Relaxed structures: TaNbMo3

In TaNbMo3, every Ta atom was replaced by Ti, Hf or W. Each began in the structure of TaNbMo3, and the atoms and the lattice relaxed within its symmetry.

TaNbMo3 (R3m), relaxed in r2SCAN (our DFT code):
{"group": "R3m", "cell": {"a": 4.517, "c": 14.01}, "sites": [["Mo", "3a", 0, 0, 0.1953], ["Mo", "3a", 0, 0, 0.8041], ["Mo", "3a", 0, 0, 0.9997], ["Nb", "3a", 0, 0, 0.6035], ["Ta", "3a", 0, 0, 0.3973]]}

TaNbMo3 (R3m), relaxed in PBEsol (our DFT code):
{"group": "R3m", "cell": {"a": 4.488, "c": 13.887}, "sites": [["Mo", "3a", 0, 0, 0.0003], ["Mo", "3a", 0, 0, 0.1963], ["Mo", "3a", 0, 0, 0.8041], ["Nb", "3a", 0, 0, 0.397], ["Ta", "3a", 0, 0, 0.6023]]}

TaNbMo3 (R3m), relaxed in vdW-DF-cx (VASP):
{"group": "R3m", "cell": {"a": 4.5, "c": 13.912}, "sites": [["Mo", "3a", 0, 0, 0.0002], ["Mo", "3a", 0, 0, 0.1962], ["Mo", "3a", 0, 0, 0.8043], ["Nb", "3a", 0, 0, 0.397], ["Ta", "3a", 0, 0, 0.6023]]}

TaNbMo3 (R3m), relaxed in OFR2 (VASP):
{"group": "R3m", "cell": {"a": 4.497, "c": 13.933}, "sites": [["Mo", "3a", 0, 0, 0.0003], ["Mo", "3a", 0, 0, 0.1961], ["Mo", "3a", 0, 0, 0.8043], ["Nb", "3a", 0, 0, 0.3968], ["Ta", "3a", 0, 0, 0.6025]]}

TaNbMo3 (R3m), relaxed in LAK (VASP):
{"group": "R3m", "cell": {"a": 4.588, "c": 14.259}, "sites": [["Mo", "3a", 0, 0, 0.1943], ["Mo", "3a", 0, 0, 0.8048], ["Mo", "3a", 0, 0, 0.9999], ["Nb", "3a", 0, 0, 0.6043], ["Ta", "3a", 0, 0, 0.3967]]}

TaNbMo3 (R3m), relaxed in HSE06 (our DFT code):
{"group": "R3m", "cell": {"a": 4.48, "c": 14.068}, "sites": [["Mo", "3a", 0, 0, 0.0004], ["Mo", "3a", 0, 0, 0.1954], ["Mo", "3a", 0, 0, 0.8052], ["Nb", "3a", 0, 0, 0.3962], ["Ta", "3a", 0, 0, 0.6029]]}

TiNbMo3 (R3m), relaxed in PBEsol (our DFT code):
{"group": "R3m", "cell": {"a": 4.426, "c": 13.89}, "sites": [["Mo", "3a", 0, 0, 0.0002], ["Mo", "3a", 0, 0, 0.1956], ["Mo", "3a", 0, 0, 0.8056], ["Nb", "3a", 0, 0, 0.396], ["Ti", "3a", 0, 0, 0.6026]]}

TiNbMo3 (R3m), relaxed in vdW-DF-cx (VASP):
{"group": "R3m", "cell": {"a": 4.438, "c": 13.914}, "sites": [["Mo", "3a", 0, 0, 0.1956], ["Mo", "3a", 0, 0, 0.8058], ["Mo", "3a", 0, 0, 0.9999], ["Nb", "3a", 0, 0, 0.3961], ["Ti", "3a", 0, 0, 0.6026]]}

TiNbMo3 (R3m), relaxed in OFR2 (VASP):
{"group": "R3m", "cell": {"a": 4.432, "c": 13.989}, "sites": [["Mo", "3a", 0, 0, 0.0003], ["Mo", "3a", 0, 0, 0.1952], ["Mo", "3a", 0, 0, 0.8059], ["Nb", "3a", 0, 0, 0.3957], ["Ti", "3a", 0, 0, 0.6028]]}

TiNbMo3 (R3m), relaxed in LAK (VASP):
{"group": "R3m", "cell": {"a": 4.51, "c": 14.426}, "sites": [["Mo", "3a", 0, 0, 0.1923], ["Mo", "3a", 0, 0, 0.8061], ["Mo", "3a", 0, 0, 0.9997], ["Nb", "3a", 0, 0, 0.6052], ["Ti", "3a", 0, 0, 0.3967]]}

TiNbMo3 (R3m), relaxed in HSE06 (our DFT code):
{"group": "R3m", "cell": {"a": 4.419, "c": 14.084}, "sites": [["Mo", "3a", 0, 0, 0.0004], ["Mo", "3a", 0, 0, 0.1942], ["Mo", "3a", 0, 0, 0.8069], ["Nb", "3a", 0, 0, 0.3951], ["Ti", "3a", 0, 0, 0.6034]]}

HfNbMo3 (R3m), relaxed in PBEsol (our DFT code):
{"group": "R3m", "cell": {"a": 4.503, "c": 14.178}, "sites": [["Hf", "3a", 0, 0, 0.6022], ["Mo", "3a", 0, 0, 0.0029], ["Mo", "3a", 0, 0, 0.1932], ["Mo", "3a", 0, 0, 0.8066], ["Nb", "3a", 0, 0, 0.3951]]}

HfNbMo3 (R3m), relaxed in vdW-DF-cx (VASP):
{"group": "R3m", "cell": {"a": 4.513, "c": 14.2}, "sites": [["Hf", "3a", 0, 0, 0.6022], ["Mo", "3a", 0, 0, 0.0026], ["Mo", "3a", 0, 0, 0.1932], ["Mo", "3a", 0, 0, 0.8069], ["Nb", "3a", 0, 0, 0.3951]]}

HfNbMo3 (R3m), relaxed in OFR2 (VASP):
{"group": "R3m", "cell": {"a": 4.505, "c": 14.271}, "sites": [["Hf", "3a", 0, 0, 0.6023], ["Mo", "3a", 0, 0, 0.0029], ["Mo", "3a", 0, 0, 0.193], ["Mo", "3a", 0, 0, 0.807], ["Nb", "3a", 0, 0, 0.3948]]}

HfNbMo3 (R3m), relaxed in LAK (VASP):
{"group": "R3m", "cell": {"a": 4.59, "c": 14.701}, "sites": [["Hf", "3a", 0, 0, 0.3972], ["Mo", "3a", 0, 0, 0.1914], ["Mo", "3a", 0, 0, 0.8083], ["Mo", "3a", 0, 0, 0.9971], ["Nb", "3a", 0, 0, 0.606]]}

HfNbMo3 (R3m), relaxed in HSE06 (our DFT code):
{"group": "R3m", "cell": {"a": 4.504, "c": 14.379}, "sites": [["Hf", "3a", 0, 0, 0.3973], ["Mo", "3a", 0, 0, 0.1922], ["Mo", "3a", 0, 0, 0.8083], ["Mo", "3a", 0, 0, 0.9965], ["Nb", "3a", 0, 0, 0.6057]]}

WNbMo3 (R3m), relaxed in PBEsol (our DFT code):
{"group": "R3m", "cell": {"a": 4.468, "c": 13.68}, "sites": [["Mo", "3a", 0, 0, 0.1985], ["Mo", "3a", 0, 0, 0.8013], ["Mo", "3a", 0, 0, 0.9991], ["Nb", "3a", 0, 0, 0.3994], ["W", "3a", 0, 0, 0.6017]]}

WNbMo3 (R3m), relaxed in vdW-DF-cx (VASP):
{"group": "R3m", "cell": {"a": 4.478, "c": 13.701}, "sites": [["Mo", "3a", 0, 0, 0.0011], ["Mo", "3a", 0, 0, 0.1985], ["Mo", "3a", 0, 0, 0.8016], ["Nb", "3a", 0, 0, 0.6006], ["W", "3a", 0, 0, 0.3982]]}

WNbMo3 (R3m), relaxed in OFR2 (VASP):
{"group": "R3m", "cell": {"a": 4.478, "c": 13.712}, "sites": [["Mo", "3a", 0, 0, 0.0009], ["Mo", "3a", 0, 0, 0.1987], ["Mo", "3a", 0, 0, 0.8016], ["Nb", "3a", 0, 0, 0.6006], ["W", "3a", 0, 0, 0.3982]]}

WNbMo3 (R3m), relaxed in LAK (VASP):
{"group": "R3m", "cell": {"a": 4.561, "c": 13.968}, "sites": [["Mo", "3a", 0, 0, 0.0016], ["Mo", "3a", 0, 0, 0.1985], ["Mo", "3a", 0, 0, 0.8018], ["Nb", "3a", 0, 0, 0.6006], ["W", "3a", 0, 0, 0.3976]]}

WNbMo3 (R3m), relaxed in HSE06 (our DFT code):
{"group": "R3m", "cell": {"a": 4.472, "c": 13.777}, "sites": [["Mo", "3a", 0, 0, 0.001], ["Mo", "3a", 0, 0, 0.1983], ["Mo", "3a", 0, 0, 0.8021], ["Nb", "3a", 0, 0, 0.601], ["W", "3a", 0, 0, 0.3976]]}

HfNbMo3 (R3m), held on the lattice of TaNbMo3, relaxed in r2SCAN (our DFT code):
{"group": "R3m", "cell": {"a": 4.517, "c": 14.01}, "sites": [["Hf", "3a", 0, 0, 0.3976], ["Mo", "3a", 0, 0, 0.1927], ["Mo", "3a", 0, 0, 0.8069], ["Mo", "3a", 0, 0, 0.9973], ["Nb", "3a", 0, 0, 0.6054]]}

HfNbMo3 (R3m), held on the lattice of TaNbMo3, relaxed in PBEsol (our DFT code):
{"group": "R3m", "cell": {"a": 4.488, "c": 13.887}, "sites": [["Hf", "3a", 0, 0, 0.3979], ["Mo", "3a", 0, 0, 0.1936], ["Mo", "3a", 0, 0, 0.8063], ["Mo", "3a", 0, 0, 0.9974], ["Nb", "3a", 0, 0, 0.6048]]}

HfNbMo3 (R3m), held on the lattice of TaNbMo3, relaxed in vdW-DF-cx (VASP):
{"group": "R3m", "cell": {"a": 4.5, "c": 13.912}, "sites": [["Hf", "3a", 0, 0, 0.6021], ["Mo", "3a", 0, 0, 0.0023], ["Mo", "3a", 0, 0, 0.1937], ["Mo", "3a", 0, 0, 0.8067], ["Nb", "3a", 0, 0, 0.3952]]}

HfNbMo3 (R3m), held on the lattice of TaNbMo3, relaxed in OFR2 (VASP):
{"group": "R3m", "cell": {"a": 4.497, "c": 13.933}, "sites": [["Hf", "3a", 0, 0, 0.6022], ["Mo", "3a", 0, 0, 0.0026], ["Mo", "3a", 0, 0, 0.1935], ["Mo", "3a", 0, 0, 0.8068], ["Nb", "3a", 0, 0, 0.3948]]}

HfNbMo3 (R3m), held on the lattice of TaNbMo3, relaxed in LAK (VASP):
{"group": "R3m", "cell": {"a": 4.588, "c": 14.259}, "sites": [["Hf", "3a", 0, 0, 0.6029], ["Mo", "3a", 0, 0, 0.0024], ["Mo", "3a", 0, 0, 0.1921], ["Mo", "3a", 0, 0, 0.8089], ["Nb", "3a", 0, 0, 0.3937]]}

HfNbMo3 (R3m), held on the lattice of TaNbMo3, relaxed in HSE06 (our DFT code):
{"group": "R3m", "cell": {"a": 4.48, "c": 14.066}, "sites": [["Hf", "3a", 0, 0, 0.6026], ["Mo", "3a", 0, 0, 0.0032], ["Mo", "3a", 0, 0, 0.1923], ["Mo", "3a", 0, 0, 0.8076], ["Nb", "3a", 0, 0, 0.3943]]}
